Orthorhombic LaY3Hf3 from first principles

LaY3Hf3 was derived from Y4Sc3 (I4/mmm) by replacing Sc by Hf, then replacing 25% of the Y by La in an ordered pattern.

How was it computed?
Structure relaxed by r2SCAN in our DFT code. Relaxed separately: the hybrid HSE06 (our DFT code) and PBEsol (our DFT code).

Computing times, on virtual CPUs of a shared AMD EPYC server
Method | k-points | One run
r2SCAN (our DFT code) | 7×7×7 | 2.6 min on 4 CPUs
PBEsol (our DFT code) | 7×7×7 | 2.9 min on 2 CPUs
r2SCAN+SOC (our DFT code) | 7×7×7 | 3.8 min on 8 CPUs
MS0 (VASP) | 7×7×7 | not given
HSE06 (our DFT code) | 7×7×7 | 2.7 min on 16 CPUs
One run is the wall time to compute the 14-atom cell from scratch, at fixed geometry with those k-points, plus any analysis of its bands, orbitals and charges, which differs between methods.

HSE06 tends to make a metal's bands too wide and its moments too large, so a GGA is often nearer to measurement. The density of states is a broadened average over interpolated bands, and can be 20% or more from the value at the Fermi level itself.

Where are the atoms?
The crystal is orthorhombic (Amm2). Its primitive cell in extended XYZ format, in Å:
14
Lattice="-3.3257 3.3257 0 -3.3282 -3.3282 0 -1.6641 -1.6641 17.8606" pbc="T T T"
Hf -3.328 -3.328 0.001
Hf -4.991 -1.665 17.852
Hf -3.328 -3.328 9.914
Hf -3.327 -0.001 9.914
Hf -4.991 -1.665 7.897
Hf -1.664 -1.664 7.882
Y -3.328 -3.328 5.416
Y -3.327 -0.001 5.416
Y -1.664 -1.664 12.489
Y -3.328 -3.328 15.46
Y -3.327 -0.001 15.534
Y -1.664 -1.664 2.458
La -4.991 -1.665 12.427
La -4.991 -1.665 2.363

What does the calculation predict?
Formation energy (eV/atom): r2SCAN gives 0.162, HSE06 gives 0.179, PBEsol gives 0.137
Volume per atom (Å³): r2SCAN gives 28.24, HSE06 gives 28.84, PBEsol gives 26.65
Density of states within 0.4 eV of E_F (states/eV per atom): r2SCAN gives 1.34, HSE06 gives 1.09, PBEsol gives 1.40

It has no band gap in r2SCAN, and the states at the Fermi level are mainly Y d and Hf d. It has none in HSE06 either.

What is known of its stability?
At 0 K, the machine-learned potential PET-OMAD-S finds no imaginary vibration in a supercell of 56 atoms. In r2SCAN it is unstable against its elements.